Relaxed structures: Hf2PtNiGe2

One point defect at a time was put into Hf2PtNiGe2: Pt-on-Hf antisite; Ni vacancy; Ni-on-Pt antisite. The perfect cell has 24 atoms. Its lattice was held, and the atoms relaxed.

A neutral Pt-on-Hf antisite in Hf2PtNiGe2 (P-4m2), 24-atom cell, spin-polarized, relaxed in r2SCAN (VASP):
24
Lattice="0 8.4114 0 -8.4114 0 0 4.2057 4.2057 6.0321" pbc="T T T"
Ni -8.321 4.206 0.027
Ni -4.296 4.206 0.027
Ge -6.309 8.411 1.35
Hf -4.204 2.076 1.416
Hf -0.002 2.076 1.416
Ge -2.103 4.206 1.431
Hf -4.204 6.336 1.416
Hf -0.002 6.336 1.416
Ge -2.103 8.411 1.399
Ge -6.309 4.206 1.477
Pt -2.103 6.326 3.004
Pt 2.103 6.41 3.021
Pt 2.103 10.413 3.021
Pt -2.103 10.497 3.004
Hf -2.103 4.206 4.568
Hf 2.103 4.206 4.576
Ge -4.228 6.32 4.588
Ge 0.022 6.32 4.588
Hf -2.103 8.411 4.607
Ge -4.228 10.503 4.588
Ge 0.022 10.503 4.588
Pt 2.103 8.411 4.881
Ni -4.214 4.206 5.99
Ni 0.009 4.206 5.99

A neutral Pt-on-Hf antisite in Hf2PtNiGe2 (P-4m2), 24-atom cell, spin-polarized, relaxed in PBE (VASP):
24
Lattice="0 8.4777 0 -8.4777 0 0 4.2389 4.2389 6.0787" pbc="T T T"
Ni -8.385 4.239 0.033
Ni -4.332 4.239 0.033
Hf -4.237 2.092 1.432
Hf -0.002 2.092 1.432
Ge -2.119 4.239 1.433
Hf -4.237 6.385 1.432
Hf -0.002 6.385 1.432
Ge -6.358 8.478 1.353
Ge -2.119 8.478 1.405
Ge -6.358 4.239 1.489
Pt -2.119 6.376 3.028
Pt 2.119 6.461 3.039
Pt 2.119 10.494 3.039
Pt -2.119 10.579 3.028
Hf -2.119 4.239 4.596
Hf 2.119 4.239 4.603
Ge -4.264 6.375 4.629
Ge 0.025 6.375 4.629
Hf -2.119 8.478 4.64
Ge -4.264 10.581 4.629
Ge 0.025 10.581 4.629
Pt 2.119 8.478 4.91
Ni -4.248 4.239 6.034
Ni 0.009 4.239 6.034

A neutral Ni vacancy in Hf2PtNiGe2 (P-4m2), 24-atom cell, relaxed in r2SCAN (VASP):
{"group": "I-4m2", "cell": {"a": 8.411, "c": 12.064}, "sites": [["Ge", "8i", 0, 0.2546, 0.878], ["Ge", "8i", 0, 0.255, 0.3801], ["Hf", "8i", 0, 0.2333, 0.1096], ["Hf", "8i", 0, 0.2475, 0.6175], ["Ni", "2b", 0, 0, 0.5], ["Ni", "4f", 0, 0.5, 0.0011], ["Pt", "8h", 0.2469, 0.2531, 0.25]]}

A neutral Ni vacancy in Hf2PtNiGe2 (P-4m2), 24-atom cell, relaxed in PBE (VASP):
{"group": "I-4m2", "cell": {"a": 8.478, "c": 12.157}, "sites": [["Ge", "8i", 0, 0.2543, 0.3782], ["Ge", "8i", 0, 0.2548, 0.8806], ["Hf", "8i", 0, 0.2327, 0.6096], ["Hf", "8i", 0, 0.2476, 0.1179], ["Ni", "2a", 0, 0, 0], ["Ni", "4f", 0, 0.5, 0.5011], ["Pt", "8h", 0.2469, 0.2531, 0.75]]}

A neutral Ni-on-Pt antisite in Hf2PtNiGe2 (P-4m2), 24-atom cell, relaxed in r2SCAN (VASP):
{"group": "I-4m2", "cell": {"a": 8.411, "c": 12.064}, "sites": [["Ge", "8i", 0, 0.2488, 0.6187], ["Ge", "8i", 0, 0.2557, 0.1239], ["Hf", "8i", 0, 0.2505, 0.8831], ["Hf", "8i", 0, 0.2568, 0.3787], ["Ni", "2c", 0, 0.5, 0.25], ["Ni", "8g", 0.2493, 0.2493, 0.5], ["Pt", "2d", 0, 0.5, 0.75], ["Pt", "4e", 0, 0, 0.2499]]}

A neutral Ni-on-Pt antisite in Hf2PtNiGe2 (P-4m2), 24-atom cell, relaxed in PBE (VASP):
{"group": "I-4m2", "cell": {"a": 8.478, "c": 12.157}, "sites": [["Ge", "8i", 0, 0.2488, 0.6186], ["Ge", "8i", 0, 0.2558, 0.1237], ["Hf", "8i", 0, 0.2504, 0.8827], ["Hf", "8i", 0, 0.2565, 0.3784], ["Ni", "2c", 0, 0.5, 0.25], ["Ni", "8g", 0.2493, 0.2493, 0.5], ["Pt", "2d", 0, 0.5, 0.75], ["Pt", "4e", 0, 0, 0.2499]]}
